Relaxed structures: MgCd2Hg2Te5

In MgCd2Hg2Te5, one Cd atom in 6 (site 2 of 2) was replaced by V, In or Au. All runs used one cell of 30 atoms, in which the atoms and the lattice relaxed.

MgCd2Hg2Te5 (Cm), relaxed in SG4 (VASP):
{"group": "Cm", "cell": {"a": 15.203, "b": 4.6, "c": 11.228, "beta": 119.61}, "sites": [["Cd", "2a", 0.0005, 0, 0.0003], ["Cd", "2a", 0.3997, 0, 0.5982], ["Hg", "2a", 0.0997, 0.5, 0.3996], ["Hg", "2a", 0.2005, 0, 0.8021], ["Mg", "2a", 0.3008, 0.5, 0.2014], ["Te", "2a", 0.1016, 0.5, 0.1494], ["Te", "2a", 0.1996, 0, 0.5506], ["Te", "2a", 0.301, 0.5, 0.9533], ["Te", "2a", 0.3976, 0, 0.3464], ["Te", "2a", 0.4988, 0.5, 0.7488]]}

MgCd2Hg2Te5 (Cm), relaxed in HISS (our DFT code):
{"group": "Cm", "cell": {"a": 15.253, "b": 4.609, "c": 11.267, "beta": 119.55}, "sites": [["Cd", "2a", 0.0003, 0, 0.0007], ["Cd", "2a", 0.4, 0, 0.5984], ["Hg", "2a", 0.0994, 0.5, 0.3998], ["Hg", "2a", 0.2003, 0, 0.8011], ["Mg", "2a", 0.3008, 0.5, 0.201], ["Te", "2a", 0.1021, 0.5, 0.1506], ["Te", "2a", 0.1994, 0, 0.5503], ["Te", "2a", 0.3003, 0.5, 0.9525], ["Te", "2a", 0.3978, 0, 0.3463], ["Te", "2a", 0.4995, 0.5, 0.7494]]}

MgCd2Hg2Te5 (Cm), relaxed in HSE06 (our DFT code):
{"group": "Cm", "cell": {"a": 15.335, "b": 4.634, "c": 11.328, "beta": 119.55}, "sites": [["Cd", "2a", 0.0005, 0, 0.0008], ["Cd", "2a", 0.3998, 0, 0.5979], ["Hg", "2a", 0.0992, 0.5, 0.3995], ["Hg", "2a", 0.2005, 0, 0.8017], ["Mg", "2a", 0.3008, 0.5, 0.2011], ["Te", "2a", 0.1025, 0.5, 0.1504], ["Te", "2a", 0.1994, 0, 0.5505], ["Te", "2a", 0.3007, 0.5, 0.9536], ["Te", "2a", 0.3971, 0, 0.3454], ["Te", "2a", 0.4992, 0.5, 0.7491]]}

V substituting for Cd (site 2 of 2) in MgCd2Hg2Te5 (Cm), 1 in 6, spin-polarized, relaxed in r2SCAN (our DFT code):
30
Lattice="-7.6188 -7.0047 0.0211 -7.6188 7.0047 0.0211 5.5682 0 -9.7853" pbc="T T T"
Cd -9.661 0 -9.74
Te -1.319 -4.667 -8.321
Te -1.362 0 -8.323
Te -1.319 4.667 -8.321
Mg 1.398 0 -7.823
Mg -6.202 -2.326 -7.733
Mg -6.202 2.326 -7.733
Te -5.514 -4.693 -6.399
Te -5.514 4.693 -6.399
Te -5.681 0 -6.246
Hg -2.863 0 -5.887
Hg -2.709 -4.705 -5.828
Hg -2.709 4.705 -5.828
Te -2.098 -2.32 -4.406
Te -2.098 2.32 -4.406
Te -9.497 0 -4.347
Cd -6.922 -4.751 -3.951
Cd -6.922 4.751 -3.951
V -6.828 0 -3.734
Te -6.288 -2.39 -2.512
Te -6.288 2.39 -2.512
Te -13.809 0 -2.411
Hg -3.488 -2.351 -1.927
Hg -10.995 0 -1.941
Hg -3.488 2.351 -1.927
Te -2.792 0 -0.47
Te -10.417 -2.334 -0.404
Te -10.417 2.334 -0.404
Cd -7.618 -2.347 0.005
Cd -7.618 2.347 0.005

V substituting for Cd (site 2 of 2) in MgCd2Hg2Te5 (Cm), 1 in 6, spin-polarized, relaxed in PBEsol (our DFT code):
30
Lattice="-7.5484 -6.8994 -0.0046 -7.5484 6.8994 -0.0046 5.4839 0 -9.7515" pbc="T T T"
Te -1.341 -4.592 -8.34
Te -1.403 0 -8.293
Te -1.341 4.592 -8.34
Mg -6.17 -2.301 -7.755
Mg 1.345 0 -7.779
Mg -6.17 2.301 -7.755
Te -5.481 -4.614 -6.367
Te -5.481 4.614 -6.367
Te -5.629 0 -6.232
Hg -2.695 -4.615 -5.865
Hg -2.695 4.615 -5.865
Hg -2.803 0 -5.835
Te -2.085 -2.304 -4.38
Te -9.408 0 -4.389
Te -2.085 2.304 -4.38
Cd -6.865 -4.607 -3.929
V -6.828 0 -3.853
Cd -6.865 4.607 -3.929
Te -6.244 -2.223 -2.526
Te -13.693 0 -2.486
Te -6.244 2.223 -2.526
Hg -10.914 0 -1.984
Hg -3.462 -2.29 -1.924
Hg -3.462 2.29 -1.924
Te -10.329 -2.299 -0.462
Te -2.755 0 -0.452
Te -10.329 2.299 -0.462
Cd -7.562 -2.292 -0.022
Cd -15.072 0 -0.036
Cd -7.562 2.292 -0.022

V substituting for Cd (site 2 of 2) in MgCd2Hg2Te5 (Cm), 1 in 6, spin-polarized, relaxed in HISS (our DFT code):
30
Lattice="-7.5923 -6.9555 0.0155 -7.5923 6.9555 0.0155 5.5417 0 -9.7612" pbc="T T T"
Cd -2.052 -2.336 -9.743
Cd -9.645 0 -9.724
Cd -2.052 2.336 -9.743
Te -1.334 -4.642 -8.284
Te -1.359 0 -8.298
Te -1.334 4.642 -8.284
Mg 1.396 0 -7.814
Mg -6.185 -2.309 -7.746
Mg -6.185 2.309 -7.746
Te -5.499 -4.655 -6.384
Te -5.499 4.655 -6.384
Te -5.614 0 -6.275
Hg -2.824 0 -5.874
Hg -2.723 -4.661 -5.821
Hg -2.723 4.661 -5.821
Te -2.092 -2.306 -4.401
Te -2.092 2.306 -4.401
Te -9.543 0 -4.347
Cd -6.901 -4.707 -3.945
Cd -6.901 4.707 -3.945
V -6.812 0 -3.747
Te -6.239 -2.399 -2.466
Te -6.239 2.399 -2.466
Te -13.778 0 -2.412
Hg -3.458 -2.337 -1.936
Hg -10.992 0 -1.943
Hg -3.458 2.337 -1.936
Te -2.784 0 -0.489
Te -10.374 -2.315 -0.434
Te -10.374 2.315 -0.434

V substituting for Cd (site 2 of 2) in MgCd2Hg2Te5 (Cm), 1 in 6, spin-polarized, relaxed in HSE06 (our DFT code):
30
Lattice="-7.6242 -6.995 0.0169 -7.6242 6.995 0.0169 5.5667 0 -9.8006" pbc="T T T"
Cd -9.677 0 -9.762
Te -1.327 -4.665 -8.324
Te -1.364 0 -8.331
Te -1.327 4.665 -8.324
Mg -6.209 -2.322 -7.763
Mg 1.398 0 -7.841
Mg -6.209 2.322 -7.763
Te -5.519 -4.684 -6.415
Te -5.519 4.684 -6.415
Te -5.662 0 -6.28
Hg -2.852 0 -5.897
Hg -2.722 -4.693 -5.843
Hg -2.722 4.693 -5.843
Te -2.103 -2.318 -4.416
Te -9.547 0 -4.36
Te -2.103 2.318 -4.416
Cd -6.929 -4.737 -3.964
Cd -6.929 4.737 -3.964
V -6.838 0 -3.756
Te -6.28 -2.398 -2.499
Te -6.28 2.398 -2.499
Te -13.828 0 -2.424
Hg -3.484 -2.346 -1.937
Hg -11.025 0 -1.945
Hg -3.484 2.346 -1.937
Te -2.797 0 -0.479
Te -10.423 -2.331 -0.422
Te -10.423 2.331 -0.422
Cd -7.624 -2.347 0.011
Cd -7.624 2.347 0.011

In substituting for Cd (site 2 of 2) in MgCd2Hg2Te5 (Cm), 1 in 6, relaxed in r2SCAN (our DFT code):
30
Lattice="-7.6889 -6.9981 -0.0043 -7.6889 6.9981 -0.0043 5.5865 0 -9.881" pbc="T T T"
Cd -2.119 -2.311 -9.875
Cd -2.119 2.311 -9.875
Te -1.362 -4.66 -8.461
Te -1.362 4.66 -8.461
Te -1.366 0 -8.411
Mg -6.316 -2.347 -7.878
Mg 1.386 0 -7.879
Mg -6.316 2.347 -7.878
Te -5.635 -4.668 -6.477
Te -5.612 0 -6.459
Te -5.635 4.668 -6.477
Hg -2.803 -4.644 -5.993
Hg -2.803 4.644 -5.993
Hg -2.726 0 -5.888
Te -9.823 0 -4.466
Te -2.111 -2.354 -4.442
Te -2.111 2.354 -4.442
Cd -6.998 -4.672 -3.995
In -7.012 0 -3.963
Cd -6.998 4.672 -3.995
Te -6.283 -2.338 -2.489
Te 1.378 0 -2.511
Te -6.283 2.338 -2.489
Hg -3.422 -2.34 -1.918
Hg -11.204 0 -1.94
Hg -3.422 2.34 -1.918
Te -10.505 -2.311 -0.422
Te -2.805 0 -0.427
Te -10.505 2.311 -0.422
Cd 0.003 0 -0.02

In substituting for Cd (site 2 of 2) in MgCd2Hg2Te5 (Cm), 1 in 6, relaxed in PBEsol (our DFT code):
30
Lattice="-7.6147 -6.9396 -0.0035 -7.6147 6.9396 -0.0035 5.5335 0 -9.7948" pbc="T T T"
Cd -2.105 -2.291 -9.787
Cd -2.105 2.291 -9.787
Te -1.365 -4.621 -8.389
Te -1.365 4.621 -8.389
Te -1.372 0 -8.336
Mg -6.254 -2.334 -7.811
Mg 1.373 0 -7.808
Mg -6.254 2.334 -7.811
Te -5.562 -4.631 -6.4
Te -5.546 0 -6.401
Te -5.562 4.631 -6.4
Hg -2.76 -4.601 -5.933
Hg -2.76 4.601 -5.933
Hg -2.713 0 -5.838
Te -2.084 -2.33 -4.405
Te -9.733 0 -4.432
Te -2.084 2.33 -4.405
Cd -6.926 -4.639 -3.95
Cd -6.926 4.639 -3.95
In -6.939 0 -3.917
Te -6.223 -2.333 -2.454
Te 1.372 0 -2.48
Te -6.223 2.333 -2.454
Hg -3.4 -2.314 -1.916
Hg -11.086 0 -1.927
Hg -3.4 2.314 -1.916
Te -10.407 -2.299 -0.44
Te -2.779 0 -0.44
Te -10.407 2.299 -0.44
Cd -0.001 0 -0.022

In substituting for Cd (site 2 of 2) in MgCd2Hg2Te5 (Cm), 1 in 6, relaxed in HSE06 (our DFT code):
30
Lattice="-7.6901 -7.003 -0.0076 -7.6901 7.003 -0.0076 5.5831 0 -9.8839" pbc="T T T"
Cd -2.113 -2.321 -9.877
Cd -2.113 2.321 -9.877
Te -1.368 -4.667 -8.445
Te -1.365 0 -8.421
Te -1.368 4.667 -8.445
Mg -6.314 -2.345 -7.894
Mg 1.389 0 -7.893
Mg -6.314 2.345 -7.894
Te -5.638 -4.67 -6.487
Te -5.604 0 -6.463
Te -5.638 4.67 -6.487
Hg -2.815 -4.647 -5.983
Hg -2.815 4.647 -5.983
Hg -2.721 0 -5.901
Te -9.838 0 -4.475
Te -2.13 -2.353 -4.445
Te -2.13 2.353 -4.445
Cd -7.01 -4.676 -4
In -7.02 0 -3.975
Cd -7.01 4.676 -4
Te -6.28 -2.334 -2.497
Te 1.38 0 -2.506
Te -6.28 2.334 -2.497
Hg -3.431 -2.341 -1.916
Hg -11.208 0 -1.944
Hg -3.431 2.341 -1.916
Te -10.497 -2.312 -0.44
Te -2.799 0 -0.441
Te -10.497 2.312 -0.44
Cd -15.371 0 -0.025

Au substituting for Cd (site 2 of 2) in MgCd2Hg2Te5 (Cm), 1 in 6, relaxed in r2SCAN (our DFT code):
30
Lattice="-7.6589 -6.9375 0.0099 -7.6589 6.9375 0.0099 5.5829 0 -9.7808" pbc="T T T"
Cd -9.729 0 -9.748
Te -1.337 -4.62 -8.304
Te -1.334 0 -8.318
Te -1.337 4.62 -8.304
Mg -6.244 -2.294 -7.769
Mg 1.423 0 -7.811
Mg -6.244 2.294 -7.769
Te -5.576 -4.625 -6.382
Te -5.576 4.625 -6.382
Te -5.612 0 -6.311
Hg -2.837 0 -5.898
Hg -2.779 -4.64 -5.829
Hg -2.779 4.64 -5.829
Te -2.087 -2.303 -4.382
Te -9.651 0 -4.373
Te -2.087 2.303 -4.382
Cd -6.944 -4.601 -3.896
Au -6.985 0 -3.938
Cd -6.944 4.601 -3.896
Te -6.299 -2.232 -2.507
Te 1.398 0 -2.456
Te -6.299 2.232 -2.507
Hg -11.116 0 -1.963
Hg -3.548 -2.33 -1.933
Hg -3.548 2.33 -1.933
Te -2.787 0 -0.463
Te -10.44 -2.303 -0.431
Te -10.44 2.303 -0.431
Cd -7.633 -2.314 -0.02
Cd -7.633 2.314 -0.02

Au substituting for Cd (site 2 of 2) in MgCd2Hg2Te5 (Cm), 1 in 6, relaxed in PBEsol (our DFT code):
30
Lattice="-7.5895 -6.8786 0.0115 -7.5895 6.8786 0.0115 5.5345 0 -9.6941" pbc="T T T"
Cd -9.641 0 -9.66
Te -1.336 0 -8.251
Te -1.338 -4.582 -8.231
Te -1.338 4.582 -8.231
Mg -6.184 -2.269 -7.7
Mg 1.41 0 -7.743
Mg -6.184 2.269 -7.7
Te -5.522 -4.585 -6.306
Te -5.522 4.585 -6.306
Te -5.553 0 -6.229
Hg -2.752 -4.605 -5.777
Hg -2.795 0 -5.841
Hg -2.752 4.605 -5.777
Te -2.066 -2.286 -4.346
Te -9.557 0 -4.332
Te -2.066 2.286 -4.346
Au -6.918 0 -3.887
Cd -6.885 -4.563 -3.85
Cd -6.885 4.563 -3.85
Te -6.24 -2.212 -2.482
Te -6.24 2.212 -2.482
Te 1.384 0 -2.431
Hg -3.51 -2.31 -1.922
Hg -11.019 0 -1.948
Hg -3.51 2.31 -1.922
Te -2.758 0 -0.475
Te -10.341 -2.283 -0.441
Te -10.341 2.283 -0.441
Cd -7.565 -2.298 -0.022
Cd -7.565 2.298 -0.022

Au substituting for Cd (site 2 of 2) in MgCd2Hg2Te5 (Cm), 1 in 6, relaxed in SG4 (VASP):
30
Lattice="-7.5908 -6.8794 0.0118 -7.5908 6.8794 0.0118 5.5358 0 -9.6925" pbc="T T T"
Cd -9.638 0 -9.658
Te -1.333 -4.582 -8.226
Te -1.333 0 -8.245
Te -1.333 4.582 -8.226
Mg -6.184 -2.267 -7.698
Mg 1.41 0 -7.744
Mg -6.184 2.267 -7.698
Te -5.521 -4.585 -6.313
Te -5.521 4.585 -6.313
Te -5.557 0 -6.226
Hg -2.752 -4.605 -5.774
Hg -2.798 0 -5.839
Hg -2.752 4.605 -5.774
Te -2.07 -2.286 -4.342
Te -9.556 0 -4.33
Te -2.07 2.286 -4.342
Cd -6.888 -4.561 -3.854
Au -6.92 0 -3.89
Cd -6.888 4.561 -3.854
Te -6.243 -2.207 -2.487
Te -6.243 2.207 -2.487
Te 1.386 0 -2.434
Hg -3.514 -2.312 -1.915
Hg -11.02 0 -1.946
Hg -3.514 2.312 -1.915
Te -2.759 0 -0.473
Te -10.344 -2.282 -0.437
Te -10.344 2.282 -0.437
Cd -7.563 -2.299 -0.021
Cd -7.563 2.299 -0.021

Au substituting for Cd (site 2 of 2) in MgCd2Hg2Te5 (Cm), 1 in 6, relaxed in HSE06 (our DFT code):
30
Lattice="-7.6402 -6.9269 0.0166 -7.6402 6.9269 0.0166 5.5778 0 -9.826" pbc="T T T"
Cd -9.693 0 -9.779
Te -1.33 -4.614 -8.325
Te -1.338 0 -8.339
Te -1.33 4.614 -8.325
Mg -6.213 -2.289 -7.804
Mg 1.42 0 -7.849
Mg -6.213 2.289 -7.804
Te -5.553 -4.621 -6.4
Te -5.553 4.621 -6.4
Te -5.598 0 -6.339
Hg -2.761 -4.639 -5.857
Hg -2.826 0 -5.914
Hg -2.761 4.639 -5.857
Te -2.087 -2.301 -4.401
Te -9.622 0 -4.374
Te -2.087 2.301 -4.401
Cd -6.921 -4.594 -3.911
Au -6.939 0 -3.941
Cd -6.921 4.594 -3.911
Te -6.285 -2.235 -2.498
Te 1.397 0 -2.463
Te -6.285 2.235 -2.498
Hg -11.081 0 -1.968
Hg -3.525 -2.319 -1.949
Hg -3.525 2.319 -1.949
Te -2.789 0 -0.465
Te -10.429 -2.304 -0.434
Te -10.429 2.304 -0.434
Cd -7.619 -2.314 -0.01
Cd -7.619 2.314 -0.01
